Relaxed structures: Nb6C2ON3

Biaxial strain was applied to Nb6C2ON3 in the (001) plane. Positive strain is tensile. Indices refer to the conventional cell of the ordered crystal (Cm). The atoms and the rest of the lattice relaxed, so that the only stress is the imposed one.

Nb6C2ON3 (Cm), relaxed in r2SCAN+SOC:
{"group": "Cm", "cell": {"a": 10.559, "b": 5.858, "c": 5.206, "beta": 119.21}, "sites": [["C", "2a", 0.0002, 0.5, 0.6053], ["C", "2a", 0.4991, 0.5, 0.6093], ["N", "2a", 0.1951, 0, 0.3883], ["N", "2a", 0.3035, 0.5, 0.9964], ["N", "2a", 0.3056, 0, 0.9972], ["Nb", "2a", 0.4984, 0, 0.0018], ["Nb", "2a", 0.4998, 0.5, 0.009], ["Nb", "4b", 0.1658, 0.2457, 0.6693], ["Nb", "4b", 0.3359, 0.2459, 0.3336], ["O", "2a", 0.1947, 0.5, 0.387]]}

Nb6C2ON3 (Cm), -2.4% biaxial strain in the (001) plane, relaxed in r2SCAN:
{"group": "Cm", "cell": {"a": 10.306, "b": 5.717, "c": 5.252, "beta": 118.26}, "sites": [["C", "2a", 0.498, 0.5, 0.6096], ["C", "2a", 0.4991, 0, 0.6045], ["N", "2a", 0.1944, 0, 0.3889], ["N", "2a", 0.3026, 0.5, 0.9973], ["N", "2a", 0.3048, 0, 0.9977], ["Nb", "2a", 0.0004, 0.5, 0.0002], ["Nb", "2a", 0.0014, 0, 0.008], ["Nb", "4b", 0.1671, 0.2462, 0.6713], ["Nb", "4b", 0.3354, 0.2464, 0.3318], ["O", "2a", 0.1942, 0.5, 0.3875]]}

Nb6C2ON3 (Cm), -2.4% biaxial strain in the (001) plane, relaxed in PBEsol:
{"group": "Cm", "cell": {"a": 10.238, "b": 5.678, "c": 5.218, "beta": 118.19}, "sites": [["C", "2a", 0.498, 0.5, 0.6082], ["C", "2a", 0.4991, 0, 0.6034], ["N", "2a", 0.195, 0, 0.3903], ["N", "2a", 0.3021, 0.5, 0.9972], ["N", "2a", 0.3041, 0, 0.9977], ["Nb", "2a", 0.0006, 0.5, 0.0007], ["Nb", "2a", 0.0016, 0, 0.0085], ["Nb", "4b", 0.1674, 0.2466, 0.6714], ["Nb", "4b", 0.3351, 0.2467, 0.3314], ["O", "2a", 0.1944, 0.5, 0.3882]]}

Nb6C2ON3 (Cm), -2.4% biaxial strain in the (001) plane, relaxed in r2SCAN+SOC:
{"group": "Cm", "cell": {"a": 10.306, "b": 5.717, "c": 5.252, "beta": 118.25}, "sites": [["C", "2a", 0.498, 0.5, 0.6096], ["C", "2a", 0.4991, 0, 0.6045], ["N", "2a", 0.1944, 0, 0.389], ["N", "2a", 0.3026, 0.5, 0.9973], ["N", "2a", 0.3048, 0, 0.9976], ["Nb", "2a", 0.0004, 0.5, 0.0002], ["Nb", "2a", 0.0014, 0, 0.0081], ["Nb", "4b", 0.1671, 0.2462, 0.6713], ["Nb", "4b", 0.3354, 0.2464, 0.3319], ["O", "2a", 0.1942, 0.5, 0.3875]]}

Nb6C2ON3 (Cm), -2.4% biaxial strain in the (001) plane, relaxed in HSE06:
{"group": "Cm", "cell": {"a": 10.237, "b": 5.689, "c": 5.212, "beta": 118.23}, "sites": [["C", "2a", 0.4981, 0.5, 0.6092], ["C", "2a", 0.499, 0, 0.6043], ["N", "2a", 0.1946, 0, 0.3893], ["N", "2a", 0.3025, 0.5, 0.9973], ["N", "2a", 0.3047, 0, 0.9976], ["Nb", "2a", 0.0004, 0.5, 0.0004], ["Nb", "2a", 0.0015, 0, 0.0082], ["Nb", "4b", 0.1672, 0.2463, 0.6715], ["Nb", "4b", 0.3352, 0.2465, 0.3316], ["O", "2a", 0.1943, 0.5, 0.3878]]}

Nb6C2ON3 (Cm), -1.2% biaxial strain in the (001) plane, relaxed in r2SCAN:
{"group": "Cm", "cell": {"a": 10.433, "b": 5.787, "c": 5.228, "beta": 118.74}, "sites": [["C", "2a", 0.4985, 0.5, 0.6093], ["C", "2a", 0.4996, 0, 0.6048], ["N", "2a", 0.1949, 0, 0.3888], ["N", "2a", 0.3031, 0.5, 0.9969], ["N", "2a", 0.3052, 0, 0.9974], ["Nb", "2a", 0.0006, 0, 0.0085], ["Nb", "2a", 0.4994, 0, 0.001], ["Nb", "4b", 0.1664, 0.2459, 0.6703], ["Nb", "4b", 0.3356, 0.2461, 0.3326], ["O", "2a", 0.1946, 0.5, 0.3874]]}

Nb6C2ON3 (Cm), -1.2% biaxial strain in the (001) plane, relaxed in PBEsol:
{"group": "Cm", "cell": {"a": 10.363, "b": 5.748, "c": 5.192, "beta": 118.68}, "sites": [["C", "2a", 0.4985, 0.5, 0.6077], ["C", "2a", 0.4996, 0, 0.6034], ["N", "2a", 0.1955, 0, 0.3904], ["N", "2a", 0.3025, 0.5, 0.9968], ["N", "2a", 0.3045, 0, 0.9976], ["Nb", "2a", 0.0008, 0, 0.0089], ["Nb", "2a", 0.4996, 0, 0.0014], ["Nb", "4b", 0.1668, 0.2463, 0.6705], ["Nb", "4b", 0.3353, 0.2465, 0.3323], ["O", "2a", 0.1949, 0.5, 0.3883]]}

Nb6C2ON3 (Cm), -1.2% biaxial strain in the (001) plane, relaxed in r2SCAN+SOC:
{"group": "Cm", "cell": {"a": 10.432, "b": 5.787, "c": 5.228, "beta": 118.74}, "sites": [["C", "2a", 0.4985, 0.5, 0.6093], ["C", "2a", 0.4996, 0, 0.6048], ["N", "2a", 0.1949, 0, 0.3888], ["N", "2a", 0.3031, 0.5, 0.9968], ["N", "2a", 0.3052, 0, 0.9974], ["Nb", "2a", 0.0006, 0, 0.0085], ["Nb", "2a", 0.4994, 0, 0.001], ["Nb", "4b", 0.1664, 0.2459, 0.6703], ["Nb", "4b", 0.3356, 0.2461, 0.3327], ["O", "2a", 0.1946, 0.5, 0.3874]]}

Nb6C2ON3 (Cm), -1.2% biaxial strain in the (001) plane, relaxed in HSE06:
{"group": "Cm", "cell": {"a": 10.362, "b": 5.759, "c": 5.189, "beta": 118.71}, "sites": [["C", "2a", 0.4986, 0.5, 0.6089], ["C", "2a", 0.4996, 0, 0.6045], ["N", "2a", 0.195, 0, 0.3891], ["N", "2a", 0.3031, 0.5, 0.9969], ["N", "2a", 0.3052, 0, 0.9973], ["Nb", "2a", 0.0007, 0, 0.0086], ["Nb", "2a", 0.4995, 0, 0.0011], ["Nb", "4b", 0.1665, 0.246, 0.6705], ["Nb", "4b", 0.3354, 0.2462, 0.3324], ["O", "2a", 0.1946, 0.5, 0.3877]]}

Nb6C2ON3 (Cm), +1.2% biaxial strain in the (001) plane, relaxed in r2SCAN:
{"group": "Cm", "cell": {"a": 10.583, "b": 5.928, "c": 5.187, "beta": 118.69}, "sites": [["C", "2a", 0.0007, 0.5, 0.3953], ["C", "2a", 0.4997, 0.5, 0.3898], ["N", "2a", 0.1952, 0, 0.003], ["N", "2a", 0.3039, 0.5, 0.6117], ["N", "2a", 0.3058, 0, 0.6147], ["Nb", "2a", 0.4973, 0, 0.9921], ["Nb", "2a", 0.499, 0.5, 0.9885], ["Nb", "4b", 0.1654, 0.2454, 0.6626], ["Nb", "4b", 0.3364, 0.2456, 0.3383], ["O", "2a", 0.1947, 0.5, 0.0032]]}

Nb6C2ON3 (Cm), +1.2% biaxial strain in the (001) plane, relaxed in PBEsol:
{"group": "Cm", "cell": {"a": 10.516, "b": 5.888, "c": 5.148, "beta": 118.67}, "sites": [["C", "2a", 0.0009, 0.5, 0.3974], ["C", "2a", 0.4997, 0.5, 0.3918], ["N", "2a", 0.1961, 0, 0.003], ["N", "2a", 0.3033, 0.5, 0.6102], ["N", "2a", 0.3051, 0, 0.6129], ["Nb", "2a", 0.4974, 0, 0.992], ["Nb", "2a", 0.4992, 0.5, 0.9884], ["Nb", "4b", 0.1656, 0.2458, 0.6629], ["Nb", "4b", 0.336, 0.2459, 0.3377], ["O", "2a", 0.1952, 0.5, 0.0031]]}

Nb6C2ON3 (Cm), +1.2% biaxial strain in the (001) plane, relaxed in r2SCAN+SOC:
{"group": "Cm", "cell": {"a": 10.583, "b": 5.928, "c": 5.186, "beta": 118.69}, "sites": [["C", "2a", 0.0007, 0.5, 0.3953], ["C", "2a", 0.4997, 0.5, 0.3898], ["N", "2a", 0.1952, 0, 0.003], ["N", "2a", 0.3039, 0.5, 0.6117], ["N", "2a", 0.3058, 0, 0.6147], ["Nb", "2a", 0.4973, 0, 0.9921], ["Nb", "2a", 0.499, 0.5, 0.9885], ["Nb", "4b", 0.1654, 0.2454, 0.6626], ["Nb", "4b", 0.3364, 0.2456, 0.3383], ["O", "2a", 0.1947, 0.5, 0.0032]]}

Nb6C2ON3 (Cm), +1.2% biaxial strain in the (001) plane, relaxed in HSE06:
{"group": "Cm", "cell": {"a": 10.515, "b": 5.899, "c": 5.149, "beta": 118.68}, "sites": [["C", "2a", 0.0007, 0.5, 0.3954], ["C", "2a", 0.4998, 0.5, 0.3902], ["N", "2a", 0.1953, 0, 0.0031], ["N", "2a", 0.3039, 0.5, 0.6114], ["N", "2a", 0.3058, 0, 0.6146], ["Nb", "2a", 0.4972, 0, 0.9918], ["Nb", "2a", 0.499, 0.5, 0.9884], ["Nb", "4b", 0.1655, 0.2455, 0.6629], ["Nb", "4b", 0.3364, 0.2457, 0.3381], ["O", "2a", 0.1946, 0.5, 0.0031]]}

Nb6C2ON3 (Cm), +2.4% biaxial strain in the (001) plane, relaxed in r2SCAN:
{"group": "Cm", "cell": {"a": 10.56, "b": 5.998, "c": 5.169, "beta": 117.69}, "sites": [["C", "2a", 0.0004, 0, 0.3906], ["C", "2a", 0.0013, 0.5, 0.3955], ["N", "2a", 0.1952, 0, 0.004], ["N", "2a", 0.3042, 0.5, 0.6126], ["N", "2a", 0.306, 0, 0.6152], ["Nb", "2a", 0.4961, 0, 0.9891], ["Nb", "2a", 0.4981, 0.5, 0.9865], ["Nb", "4b", 0.1651, 0.2452, 0.663], ["Nb", "4b", 0.337, 0.2453, 0.3385], ["O", "2a", 0.1943, 0.5, 0.0037]]}

Nb6C2ON3 (Cm), +2.4% biaxial strain in the (001) plane, relaxed in PBEsol:
{"group": "Cm", "cell": {"a": 10.491, "b": 5.958, "c": 5.128, "beta": 117.65}, "sites": [["C", "2a", 0.0004, 0, 0.3928], ["C", "2a", 0.0015, 0.5, 0.3979], ["N", "2a", 0.1962, 0, 0.0042], ["N", "2a", 0.3035, 0.5, 0.611], ["N", "2a", 0.3053, 0, 0.6133], ["Nb", "2a", 0.4962, 0, 0.9889], ["Nb", "2a", 0.4983, 0.5, 0.9862], ["Nb", "4b", 0.1653, 0.2455, 0.6633], ["Nb", "4b", 0.3365, 0.2456, 0.3377], ["O", "2a", 0.195, 0.5, 0.0038]]}

Nb6C2ON3 (Cm), +2.4% biaxial strain in the (001) plane, relaxed in r2SCAN+SOC:
{"group": "Cm", "cell": {"a": 10.56, "b": 5.998, "c": 5.168, "beta": 117.69}, "sites": [["C", "2a", 0.0004, 0, 0.3906], ["C", "2a", 0.0013, 0.5, 0.3955], ["N", "2a", 0.1952, 0, 0.004], ["N", "2a", 0.3042, 0.5, 0.6126], ["N", "2a", 0.306, 0, 0.6152], ["Nb", "2a", 0.4961, 0, 0.9891], ["Nb", "2a", 0.4981, 0.5, 0.9864], ["Nb", "4b", 0.1651, 0.2452, 0.663], ["Nb", "4b", 0.337, 0.2453, 0.3385], ["O", "2a", 0.1944, 0.5, 0.0037]]}

Nb6C2ON3 (Cm), +2.4% biaxial strain in the (001) plane, relaxed in HSE06:
{"group": "Cm", "cell": {"a": 10.493, "b": 5.969, "c": 5.132, "beta": 117.69}, "sites": [["C", "2a", 0.0004, 0, 0.391], ["C", "2a", 0.0013, 0.5, 0.3956], ["N", "2a", 0.1953, 0, 0.0041], ["N", "2a", 0.3042, 0.5, 0.6123], ["N", "2a", 0.306, 0, 0.6151], ["Nb", "2a", 0.496, 0, 0.9888], ["Nb", "2a", 0.4981, 0.5, 0.9864], ["Nb", "4b", 0.1653, 0.2453, 0.6634], ["Nb", "4b", 0.3369, 0.2454, 0.3382], ["O", "2a", 0.1943, 0.5, 0.0035]]}

Nb6C2ON3 (Cm), +2.4% biaxial strain in the (001) plane, other dimensions held, relaxed in r2SCAN:
{"group": "Cm", "cell": {"a": 10.68, "b": 5.998, "c": 5.236, "beta": 118.52}, "sites": [["C", "2a", 0.0007, 0.5, 0.3939], ["C", "2a", 0.4999, 0.5, 0.3887], ["N", "2a", 0.1945, 0, 0.0028], ["N", "2a", 0.3048, 0.5, 0.6133], ["N", "2a", 0.3065, 0, 0.616], ["Nb", "2a", 0.4969, 0, 0.9913], ["Nb", "2a", 0.4988, 0.5, 0.988], ["Nb", "4b", 0.1652, 0.245, 0.6623], ["Nb", "4b", 0.337, 0.2451, 0.3391], ["O", "2a", 0.1936, 0.5, 0.0029]]}

Nb6C2ON3 (Cm), +2.4% biaxial strain in the (001) plane, other dimensions held, relaxed in PBEsol:
{"group": "Cm", "cell": {"a": 10.614, "b": 5.958, "c": 5.199, "beta": 118.52}, "sites": [["C", "2a", 0.0009, 0.5, 0.3961], ["C", "2a", 0.4998, 0.5, 0.3907], ["N", "2a", 0.1954, 0, 0.0029], ["N", "2a", 0.3041, 0.5, 0.6118], ["N", "2a", 0.3057, 0, 0.6142], ["Nb", "2a", 0.497, 0, 0.9912], ["Nb", "2a", 0.499, 0.5, 0.988], ["Nb", "4b", 0.1655, 0.2453, 0.6627], ["Nb", "4b", 0.3364, 0.2455, 0.3385], ["O", "2a", 0.1942, 0.5, 0.0029]]}

Nb6C2ON3 (Cm), +2.4% biaxial strain in the (001) plane, other dimensions held, relaxed in r2SCAN+SOC:
{"group": "Cm", "cell": {"a": 10.679, "b": 5.998, "c": 5.236, "beta": 118.52}, "sites": [["C", "2a", 0.0007, 0.5, 0.3939], ["C", "2a", 0.4999, 0.5, 0.3887], ["N", "2a", 0.1945, 0, 0.0029], ["N", "2a", 0.3047, 0.5, 0.6133], ["N", "2a", 0.3065, 0, 0.616], ["Nb", "2a", 0.4969, 0, 0.9913], ["Nb", "2a", 0.4988, 0.5, 0.988], ["Nb", "4b", 0.1652, 0.245, 0.6623], ["Nb", "4b", 0.337, 0.2451, 0.3391], ["O", "2a", 0.1936, 0.5, 0.0029]]}

Nb6C2ON3 (Cm), +2.4% biaxial strain in the (001) plane, other dimensions held, relaxed in HSE06:
{"group": "Cm", "cell": {"a": 10.61, "b": 5.969, "c": 5.197, "beta": 118.51}, "sites": [["C", "2a", 0.0007, 0.5, 0.3941], ["C", "2a", 0.4999, 0.5, 0.3891], ["N", "2a", 0.1946, 0, 0.003], ["N", "2a", 0.3047, 0.5, 0.6131], ["N", "2a", 0.3064, 0, 0.6159], ["Nb", "2a", 0.4967, 0, 0.991], ["Nb", "2a", 0.4988, 0.5, 0.9879], ["Nb", "4b", 0.1654, 0.2451, 0.6627], ["Nb", "4b", 0.3369, 0.2452, 0.3389], ["O", "2a", 0.1936, 0.5, 0.0028]]}
